Relaxed structures: Mn6CoNi

In Mn6CoNi, every Mn atom was replaced by Cr or Cu. Each began in the structure of Mn6CoNi, and the atoms and the lattice relaxed within its symmetry.

Mn6CoNi (P-6m2), spin-polarized, relaxed in PBEsol (Quantum ESPRESSO):
{"group": "P-6m2", "cell": {"a": 2.445, "c": 15.791}, "sites": [["Co", "1b", 0, 0, 0.5], ["Mn", "2g", 0, 0, 0.2503], ["Mn", "2h", "1/3", "2/3", 0.1279], ["Mn", "2h", "1/3", "2/3", 0.3771], ["Ni", "1a", 0, 0, 0]]}
